Computed properties of SrCuMnSe3 (P21/m)

The starting structure is a calculated one from the Alexandria database (agm005041707).

Method
The DFT code relaxed the cell in PBEsol, with the DFT code's soft PAW datasets, plane waves to 420 eV, Gaussian smearing of 0.1 eV. That geometry also served for the hybrid HSE06. A copy was also relaxed with the machine-learned potential SevenNet-l3i5.

Computing times, on virtual CPUs of a shared AMD EPYC server
Method | k-points | One run
PBEsol | 4×8×4 | 78 s on 2 CPUs
r2SCAN | 4×8×4 | 70 s on 2 CPUs
HSE06 | 4×8×4 | 66 s on 16 CPUs
HISS | 2×5×2 | 2.4 min on 2 CPUs
SevenNet-l3i5 | n/a | under 1 s on 1 CPU
PBEsol+DMFT (w2dynamics) | 10×6×4 | not given
One run is the wall time to compute the 12-atom cell from scratch, at fixed geometry with those k-points, plus any analysis of its bands, orbitals and charges, which differs between methods. DMFT's k-points and times are for primitive cells, which can have fewer atoms, and one run covers its bands and all the iterations of its loop.

The formation energy's elemental references include antiferromagnetic fcc Mn. HSE06 tends to make a metal's bands too wide and its moments too large, so a GGA is often nearer to measurement. Bulk SrCuMnSe3 was computed with parallel spins. At its relaxed geometry under PBEsol, the lower of two antiparallel starts ends within 15 meV per magnetic atom, so the true order is left open.

Structure
data_SrCuMnSe3
_symmetry_space_group_name_H-M 'P21/m'
_symmetry_Int_Tables_number 11
_cell_length_a 7.781
_cell_length_b 3.912
_cell_length_c 8.731
_cell_angle_alpha 90
_cell_angle_beta 107.08
_cell_angle_gamma 90
loop_
_atom_site_label
_atom_site_fract_x
_atom_site_fract_y
_atom_site_fract_z
Mn1 0.3167 0.25 0.8419
Cu1 0.0805 0.75 0.5919
Se1 0.8934 0.25 0.1267
Se2 0.4521 0.25 0.1396
Se3 0.2508 0.25 0.5444
Sr1 0.2107 0.75 0.256

Stability
At 0 K, PBEsol finds almost no stiffness against one strain.

Properties
Method | Formation energy (eV/atom) | Spin moment per atom (μB) | Volume per atom (Å³) | Bulk modulus (GPa)
PBEsol | −0.844 | 0.67 | 21.17 | n/a
HSE06 | n/a | 0.67 | n/a | n/a
SevenNet-l3i5 | −0.878 | n/a | 22.80 | 44

It has no band gap in PBEsol, and the states at the Fermi level are mainly Se p and Mn d. It has none in HSE06 either. r2SCAN in a DFT program disagrees on the formation energy, giving −1.121 eV/atom. Dynamical mean-field theory (PBEsol+DMFT in w2dynamics; U = 6 eV and J = 0.76 eV on Mn d; a static U of 3 eV on Se p) describes the paramagnet at 600 K. Such results depend on U and J, and some true Mott insulators stay metals. The paramagnet is a bad metal, in which d electrons of Mn scatter too strongly to form quasiparticles, so it has no mass enhancement. It has unscreened d moments of up to 3.9 μB.